Relaxed structures: CaCo2As2

The outermost plane of As on both faces of a (101) film of CaCo2As2 was replaced by Si, P or Sb. The film has 10 atoms in its cell. They relaxed, at the in-plane lattice that an earlier step gave it.

A (101) film of CaCo2As2, about 7 Å thick (on the ordered crystal's own axes), spin-polarized, relaxed in PBEsol (VASP):
10
Lattice="5.7756 -0.0026 0 -1.3566 3.7214 0 0 0 19.3771" pbc="T T F"
As 4.172 1.521 6.454
Co 2.942 3.181 7.234
Ca 1.328 0.484 7.498
Co 4.147 1.512 8.829
As 2.52 3.027 9.39
As 0.188 2.176 9.987
Co 4.336 3.689 10.548
Ca 2.736 0.997 11.879
Co -0.235 2.022 12.143
As 4.311 3.68 12.923

A (101) film of CaCo2As2, about 7 Å thick (on the ordered crystal's own axes), with Si for the outermost As, relaxed in PBEsol (VASP):
10
Lattice="5.7756 -0.0026 0 -1.3566 3.7214 0 0 0 19.503" pbc="T T F"
Si 4.098 1.494 6.613
Co 3.096 3.237 7.292
Ca 1.348 0.491 7.641
Co 4.15 1.513 8.927
As 2.507 3.022 9.418
As 0.2 2.181 10.085
Co 4.333 3.688 10.576
Ca 2.716 0.99 11.862
Co -0.389 1.966 12.211
Si 4.385 3.706 12.891

A (101) film of CaCo2As2, about 7 Å thick (on the ordered crystal's own axes), with P for the outermost As, relaxed in PBEsol (VASP):
10
Lattice="5.7756 -0.0026 0 -1.3566 3.7214 0 0 0 19.503" pbc="T T F"
P 4.017 1.464 6.691
Co 2.955 3.185 7.3
Ca 1.281 0.467 7.57
Co 4.132 1.506 8.9
As 2.51 3.023 9.469
As 0.198 2.18 10.034
Co 4.351 3.694 10.603
Ca 2.783 1.014 11.933
Co -0.247 2.018 12.203
P 0.047 0.017 12.812

A (101) film of CaCo2As2, about 7 Å thick (on the ordered crystal's own axes), with Sb for the outermost As, relaxed in PBEsol (VASP):
10
Lattice="5.7756 -0.0026 0 -1.3566 3.7214 0 0 0 19.503" pbc="T T F"
Sb 4.325 1.576 6.23
Co 2.911 3.169 7.277
Ca 1.382 0.504 7.635
Co 4.168 1.519 8.847
As 2.541 3.034 9.432
As 0.166 2.169 10.071
Co 4.315 3.681 10.656
Ca 2.682 0.978 11.868
Co -0.204 2.034 12.226
Sb 4.158 3.624 13.273
